Relaxed structures: Cu2ZnSnS3Se

In Cu2ZnSnS3Se, one S atom in 12 (site 2 of 3) was replaced by O, As or Te. All runs used one cell of 32 atoms, in which the atoms and the lattice relaxed.

Cu2ZnSnS3Se (P1), relaxed in r2SCAN:
32
Lattice="5.4905 5.4891 -0.0157 -2.7297 8.2168 5.4819 8.2288 -2.7276 5.4645" pbc="T T T"
Cu 5.525 5.475 0.01
S 1.259 1.472 1.269
S 4.137 4.141 1.26
Cu 5.364 2.737 2.594
Cu 5.37 8.217 2.59
Sn 2.719 0.09 2.676
Sn 2.725 5.571 2.673
Se 6.753 -1.417 4.106
S 4.116 1.52 4.087
S 9.601 1.528 4.075
Se 1.274 4.055 4.114
Se 6.758 4.064 4.102
S 4.122 7 4.084
Zn 10.885 0.126 5.438
Zn 5.406 5.598 5.447
Zn 5.4 0.117 5.45
Cu 8.269 2.739 5.487
Zn -0.079 5.589 5.459
Cu 2.79 8.212 5.496
Cu 8.275 8.22 5.484
S 6.88 1.405 6.737
S 4.009 4.217 6.743
S 9.494 4.225 6.73
S 1.401 6.877 6.745
S 6.886 6.885 6.733
S 4.014 9.697 6.739
Sn 5.469 2.834 8.149
Cu 8.114 5.481 8.067
Sn 5.474 8.315 8.146
Cu 8.119 10.962 8.063
S 6.866 4.264 9.56
Se 9.508 6.808 9.575

Cu2ZnSnS3Se (P1), relaxed in PBEsol:
32
Lattice="5.4493 5.4473 -0.015 -2.71 8.1554 5.4471 8.1697 -2.7089 5.4325" pbc="T T T"
Cu 5.483 5.433 0.01
S 4.128 4.099 1.245
S 1.227 1.47 1.252
Cu 5.325 2.714 2.578
Cu 5.329 8.154 2.575
Sn 2.7 0.091 2.66
Sn 2.705 5.53 2.656
Se 6.695 -1.431 4.09
S 4.097 1.53 4.072
S 9.542 1.538 4.061
Se 1.256 4.001 4.097
Se 6.7 4.009 4.086
S 4.102 6.97 4.068
Se 1.26 9.441 4.093
Zn 5.361 0.116 5.419
Zn 10.805 0.124 5.408
Zn -0.079 5.548 5.426
Zn 5.365 5.556 5.415
Cu 8.213 8.156 5.45
Cu 8.209 2.717 5.454
Cu 2.769 8.149 5.461
S 6.853 1.383 6.688
S 3.956 4.193 6.692
S 9.401 4.2 6.681
S 1.413 6.815 6.696
S 6.858 6.822 6.685
S 3.961 9.633 6.688
Cu 8.055 5.437 8.018
Cu 8.059 10.877 8.014
Sn 5.43 2.814 8.1
Sn 5.435 8.254 8.096
S 6.827 4.254 9.512

Cu2ZnSnS3Se (P1), relaxed in HISS:
32
Lattice="5.5125 5.5059 -0.0216 -2.7419 8.2372 5.4756 8.2538 -2.7338 5.4516" pbc="T T T"
Cu 0.03 -0.01 0.02
S 1.315 1.457 1.282
S 4.102 4.176 1.269
Cu -0.115 2.742 2.61
Cu 5.39 2.752 2.593
Sn 2.724 0.086 2.671
Sn 2.731 5.581 2.667
S 9.614 1.484 4.041
Se 6.792 -1.377 4.082
S 4.109 1.474 4.057
Se 1.294 4.109 4.094
Se 6.799 4.119 4.078
S 4.116 6.97 4.052
Zn 5.415 0.115 5.439
Zn 10.921 0.125 5.422
Zn 5.423 5.611 5.434
Cu 2.786 2.742 5.484
Cu 8.291 2.752 5.467
Zn -0.082 5.601 5.451
Cu 2.793 8.238 5.479
S 6.85 1.432 6.738
S 4.071 4.209 6.746
S 9.576 4.219 6.729
S 1.352 6.917 6.75
S 6.858 6.928 6.733
S 4.079 9.704 6.741
Sn 5.48 2.837 8.135
Cu 2.641 5.493 8.074
Cu 8.146 5.504 8.057
Sn 5.487 8.333 8.13
S 6.865 4.226 9.521
Se 9.555 6.87 9.541

O substituting for S (site 2 of 3) in Cu2ZnSnS3Se (P1), 1 in 12, relaxed in r2SCAN:
32
Lattice="5.4588 5.4557 -0.0171 -2.7042 8.1554 5.4272 8.1658 -2.6971 5.4017" pbc="T T T"
Zn 2.496 2.687 0.136
Cu 0.126 0.07 0.156
S 4.092 4.119 1.213
O 1.469 1.423 1.308
Cu -0.037 2.638 2.427
Sn 2.579 0.204 2.5
Cu 5.32 2.73 2.54
Sn 2.711 5.544 2.62
S 4.031 1.528 3.975
Se 1.262 3.991 4.001
Se 6.712 4.079 3.989
S 4.159 6.963 3.961
Se 6.748 -1.392 4.139
S 9.54 1.475 4.093
Se 1.249 9.455 4.123
Zn 5.305 0.153 5.355
Cu 2.769 2.737 5.439
Cu 8.176 2.746 5.402
Zn -0.041 5.522 5.395
Zn 5.367 5.559 5.383
Cu 2.807 8.108 5.404
S 6.807 1.413 6.65
S 9.401 4.225 6.642
S 3.969 4.209 6.69
S 1.396 6.837 6.69
S 6.842 6.848 6.656
S 3.996 9.622 6.652
Cu 8.05 5.456 7.998
Sn 5.417 2.835 8.123
Sn 5.437 8.263 8.071
Cu 8.072 10.905 8.051
S 6.828 4.278 9.52

O substituting for S (site 2 of 3) in Cu2ZnSnS3Se (P1), 1 in 12, relaxed in PBEsol:
32
Lattice="5.4155 5.4133 -0.0185 -2.6844 8.0921 5.3936 8.1019 -2.6785 5.3697" pbc="T T T"
Zn 2.479 2.686 0.128
Cu 0.142 0.089 0.177
S 4.086 4.089 1.196
O 1.41 1.437 1.288
Cu -0.023 2.589 2.387
Sn 2.546 0.195 2.477
Cu 5.27 2.705 2.524
Sn 2.69 5.502 2.611
S 4.143 6.935 3.943
S 4.001 1.529 3.958
Se 1.235 3.933 3.978
Se 6.647 4.014 3.979
Se 6.692 -1.407 4.126
S 9.474 1.489 4.069
Se 1.226 9.362 4.108
Zn 5.261 0.149 5.323
Cu 2.741 2.715 5.399
Cu 8.111 2.718 5.375
Zn -0.038 5.481 5.362
Zn 5.321 5.514 5.351
Cu 2.786 8.045 5.367
S 6.779 1.379 6.604
S 3.914 4.179 6.639
S 9.304 4.197 6.596
S 1.415 6.769 6.642
S 6.807 6.784 6.607
S 3.939 9.558 6.599
Cu 7.982 5.41 7.952
Sn 5.389 8.198 8.019
Cu 8.017 10.818 8.001
Sn 5.381 2.812 8.077
S 6.781 4.271 9.482

As substituting for S (site 2 of 3) in Cu2ZnSnS3Se (P1), 1 in 12, relaxed in r2SCAN:
32
Lattice="5.4812 5.4822 -0.0277 -2.7571 8.2264 5.49 8.2494 -2.7704 5.5013" pbc="T T T"
As 1.104 1.524 1.217
S 4.152 4.097 1.276
Cu 5.385 2.725 2.642
Sn 2.669 0.132 2.66
Sn 2.727 5.548 2.676
Cu 5.292 8.242 2.693
Se 6.757 -1.448 4.094
S 4.145 1.471 4.128
S 9.638 1.52 4.063
Se 6.8 4.025 4.146
S 4.076 6.976 4.15
Se 1.273 4.049 4.155
Zn 10.892 0.075 5.446
Zn 5.422 0.081 5.483
Cu 2.803 2.703 5.511
Cu 8.303 2.686 5.511
Zn -0.089 5.608 5.492
Zn 5.427 5.555 5.451
Cu 2.747 8.226 5.528
S 6.908 1.361 6.782
S 4.002 4.207 6.761
S 9.52 4.169 6.77
S 1.374 6.882 6.779
S 6.897 6.854 6.756
S 4.002 9.69 6.763
Sn 5.47 2.807 8.145
Cu 8.137 5.446 8.098
Cu 2.609 5.475 8.068
Sn 5.481 8.302 8.158
S 6.875 4.218 9.581
Se 9.529 6.786 9.595
Cu 10.935 10.846 10.915

As substituting for S (site 2 of 3) in Cu2ZnSnS3Se (P1), 1 in 12, relaxed in PBEsol:
32
Lattice="5.4354 5.439 -0.0263 -2.7379 8.1666 5.4584 8.1855 -2.7523 5.4694" pbc="T T T"
As 1.069 1.524 1.193
S 4.143 4.05 1.265
Sn 2.641 0.138 2.643
Cu 5.345 2.698 2.628
Sn 2.705 5.507 2.662
Cu 5.234 8.185 2.689
Se 6.696 -1.465 4.08
S 4.122 1.48 4.111
S 9.574 1.531 4.053
Se 1.254 3.995 4.142
Se 6.737 3.973 4.131
S 4.049 6.945 4.141
Zn 10.815 0.081 5.41
Zn 5.38 5.514 5.423
Zn 5.381 0.078 5.453
Cu 2.78 2.68 5.479
Cu 8.238 2.664 5.481
Zn -0.091 5.567 5.461
Cu 2.722 8.168 5.499
S 6.881 1.334 6.732
S 9.42 4.144 6.724
S 3.943 4.185 6.713
S 1.376 6.828 6.735
S 6.866 6.788 6.71
S 3.946 9.625 6.719
Cu 2.584 5.436 8.02
Sn 5.428 2.783 8.089
Cu 8.072 5.402 8.053
Sn 5.44 8.239 8.113
S 6.831 4.201 9.532
Se 9.443 6.71 9.55
Cu 10.839 10.748 10.839

As substituting for S (site 2 of 3) in Cu2ZnSnS3Se (P1), 1 in 12, relaxed in HSE06:
32
Lattice="5.5025 5.4902 -0.0536 -2.811 8.2558 5.5302 8.2908 -2.8096 5.5253" pbc="T T T"
As 1.12 1.536 1.246
S 4.13 4.123 1.29
Sn 2.673 0.091 2.675
Cu 5.41 2.712 2.656
Sn 2.711 5.563 2.681
Cu 5.292 8.246 2.698
S 9.673 1.476 4.047
Se 6.82 -1.426 4.11
S 4.13 1.429 4.124
Se 6.83 4.037 4.147
Se 1.275 4.073 4.155
S 4.049 6.953 4.152
Zn 10.947 0.024 5.406
Zn 5.43 0.068 5.511
Cu 2.799 2.698 5.537
Cu 8.323 2.669 5.522
Zn -0.113 5.606 5.524
Zn 5.433 5.55 5.465
Cu 2.716 8.236 5.559
S 6.889 1.368 6.831
S 9.585 4.139 6.802
S 4.044 4.188 6.815
S 1.319 6.905 6.838
S 6.868 6.877 6.793
S 4.023 9.691 6.803
Cu 8.152 5.445 8.136
Cu 2.612 5.481 8.12
Sn 5.479 2.795 8.194
Sn 5.477 8.313 8.185
S 6.875 4.182 9.631
Se 9.575 6.799 9.619
Cu 10.902 10.834 10.939

Te substituting for S (site 2 of 3) in Cu2ZnSnS3Se (P1), 1 in 12, relaxed in r2SCAN:
32
Lattice="5.5317 5.5325 -0.0178 -2.7596 8.289 5.5171 8.302 -2.7626 5.5078" pbc="T T T"
Te 1.167 1.514 1.244
S 4.178 4.149 1.299
Cu 5.424 2.743 2.645
Sn 2.744 5.602 2.706
Sn 2.825 0.021 2.794
Cu 5.256 8.425 2.818
S 9.686 1.575 4.049
S 4.202 1.508 4.175
Se 1.291 4.118 4.208
Se 6.829 4.063 4.183
S 4.094 7.039 4.186
Zn 5.488 0.088 5.519
Cu 8.377 2.742 5.538
Zn 5.462 5.635 5.484
Zn -0.101 5.663 5.515
Cu 8.348 8.258 5.523
Cu 2.777 8.318 5.562
S 6.955 1.412 6.791
S 4.049 4.243 6.77
S 9.6 4.235 6.79
S 1.412 6.932 6.789
S 6.945 6.933 6.779
S 4.041 9.787 6.793
Cu 2.65 5.508 8.071
Cu 8.196 5.521 8.107
Sn 5.519 2.845 8.151
Sn 5.525 8.385 8.183
S 6.928 4.253 9.57
Se 4.019 6.858 9.589
Se 9.614 6.872 9.601
Zn 8.32 8.51 10.869
Cu 10.96 10.877 10.852

Te substituting for S (site 2 of 3) in Cu2ZnSnS3Se (P1), 1 in 12, relaxed in PBEsol:
32
Lattice="5.4882 5.4891 -0.0163 -2.7399 8.2274 5.4833 8.24 -2.7427 5.4736" pbc="T T T"
Te 1.14 1.509 1.225
S 4.171 4.101 1.287
Cu 5.385 2.718 2.632
Sn 2.722 5.56 2.687
Sn 2.806 0.025 2.778
Cu 5.212 8.361 2.804
S 9.622 1.588 4.038
S 4.182 1.524 4.159
Se 6.767 4.011 4.164
Se 1.274 4.063 4.192
S 4.069 7.008 4.172
Zn 5.446 0.088 5.486
Cu 8.31 2.721 5.504
Zn -0.103 5.62 5.481
Zn 5.418 5.594 5.452
Cu 8.283 8.195 5.493
Cu 2.752 8.256 5.529
S 6.928 1.389 6.739
S 3.993 4.221 6.72
S 9.501 4.212 6.739
S 1.418 6.874 6.737
S 6.916 6.867 6.73
S 3.986 9.719 6.745
Cu 2.624 5.469 8.022
Sn 5.477 2.823 8.097
Cu 8.134 5.477 8.061
Sn 5.487 8.323 8.134
S 6.886 4.24 9.517
Se 3.978 6.782 9.538
Se 9.531 6.794 9.551
Zn 8.262 8.45 10.798
Cu 10.872 10.786 10.781

Te substituting for S (site 2 of 3) in Cu2ZnSnS3Se (P1), 1 in 12, relaxed in HSE06:
32
Lattice="5.5725 5.5723 -0.0244 -2.7814 8.3436 5.5367 8.3595 -2.7853 5.5301" pbc="T T T"
Te 1.193 1.518 1.256
S 4.173 4.203 1.314
Cu 5.468 2.765 2.661
Sn 2.761 5.638 2.714
Sn 2.831 0.018 2.796
Cu 5.298 8.485 2.821
S 4.211 1.474 4.172
Se 6.898 4.115 4.187
Se 1.316 4.172 4.207
S 4.112 7.048 4.178
Zn 5.521 0.081 5.538
Zn -0.098 5.696 5.535
Zn 5.502 5.667 5.501
Cu 8.405 8.319 5.529
Cu 8.427 2.757 5.555
Cu 2.79 8.372 5.573
S 6.965 1.432 6.827
S 4.117 4.248 6.809
S 9.704 4.242 6.828
S 1.39 6.991 6.83
S 6.956 6.999 6.813
S 4.107 9.834 6.824
Cu 2.678 5.547 8.106
Cu 8.255 5.564 8.147
Sn 5.557 2.858 8.189
Sn 5.558 8.437 8.208
S 6.961 4.247 9.597
Se 4.065 6.933 9.615
Se 9.694 6.948 9.628
S 6.957 9.892 9.577
Zn 8.37 8.565 10.91
Cu 11.04 10.962 10.887

Te substituting for S (site 2 of 3) in Cu2ZnSnS3Se (P1), 1 in 12, relaxed in HISS:
32
Lattice="5.5494 5.5484 -0.027 -2.7711 8.3063 5.5045 8.3232 -2.7743 5.4974" pbc="T T T"
Te 1.199 1.509 1.251
S 4.138 4.193 1.308
Cu 5.444 2.755 2.647
Sn 2.749 5.613 2.697
Sn 2.818 0.016 2.78
Cu 5.278 8.445 2.802
S 4.19 1.451 4.145
S 4.09 6.999 4.145
Se 6.872 4.11 4.16
Se 1.313 4.168 4.177
Zn 5.498 0.079 5.506
Cu 8.389 2.742 5.52
Zn 5.477 5.641 5.468
Zn -0.098 5.67 5.502
Cu 2.774 8.332 5.538
Cu 8.367 8.284 5.491
S 6.92 1.428 6.79
S 4.115 4.225 6.772
S 9.68 4.219 6.79
S 1.369 6.96 6.794
S 6.908 6.975 6.776
S 4.105 9.786 6.785
Sn 5.533 2.843 8.141
Cu 2.669 5.521 8.058
Cu 8.22 5.54 8.102
Sn 5.532 8.4 8.157
S 6.926 4.212 9.538
S 6.921 9.831 9.512
Se 4.051 6.918 9.553
Se 9.655 6.932 9.567
Zn 8.329 8.525 10.845
Cu 10.992 10.916 10.821
